Relaxed structures: Si2GeO6

In Si2GeO6, every Ge atom was replaced by Ti or Sn. Each began in the structure of Si2GeO6, and the atoms and the lattice relaxed within its symmetry.

SnSi2O6 (C2), held on the lattice of Si2GeO6, relaxed in PBE (VASP):
{"group": "C2", "cell": {"a": 8.807, "b": 5.005, "c": 5.576, "beta": 90.68}, "sites": [["O", "4c", 0.0544, 0.689, 0.7362], ["O", "4c", 0.1601, 0.2216, 0.1216], ["O", "4c", 0.2214, 0.0884, 0.5736], ["Si", "4c", 0.2236, 0.7737, 0.6522], ["Sn", "2a", 0, 0.4545, 0]]}
